Relaxed structures: GaTe

A uniaxial stress strained a sheet of GaTe in its plane, at right angles to a shortest lattice vector. Positive strain is tensile. The atoms and the rest of the lattice relaxed, so that the only stress is the imposed one.

A sheet of GaTe, +1.5% uniaxial strain in its plane, at right angles to a shortest lattice vector, relaxed in PBE (VASP):
4
Lattice="0 4.1192 0 -3.6327 -2.0596 0 0 0 18.0963" pbc="T T F"
Te -2.428 0 6.549
Ga -1.205 2.06 7.812
Ga -1.205 2.06 10.284
Te -2.428 0 11.547

A sheet of GaTe, +3% uniaxial strain in its plane, at right angles to a shortest lattice vector, relaxed in PBE (VASP):
4
Lattice="0 4.1086 0 -3.6864 -2.0543 0 0 0 18.0963" pbc="T T F"
Te -2.469 0 6.56
Ga -1.217 2.054 7.812
Ga -1.217 2.054 10.285
Te -2.469 0 11.536

A sheet of GaTe, +6% uniaxial strain in its plane, at right angles to a shortest lattice vector, relaxed in PBE (VASP):
4
Lattice="0 4.0932 0 -3.7938 -2.0466 0 0 0 18.0963" pbc="T T F"
Te -2.549 0 6.584
Ga -1.245 2.047 7.81
Ga -1.245 2.047 10.287
Te -2.549 0 11.512

A sheet of GaTe, +6% uniaxial strain in its plane, at right angles to a shortest lattice vector, other dimensions held, relaxed in PBE (VASP):
4
Lattice="0 4.1327 0 -3.7938 -2.0664 0 0 0 18.0963" pbc="T T F"
Te -2.546 0 6.592
Ga -1.248 2.066 7.809
Ga -1.248 2.066 10.288
Te -2.546 0 11.504
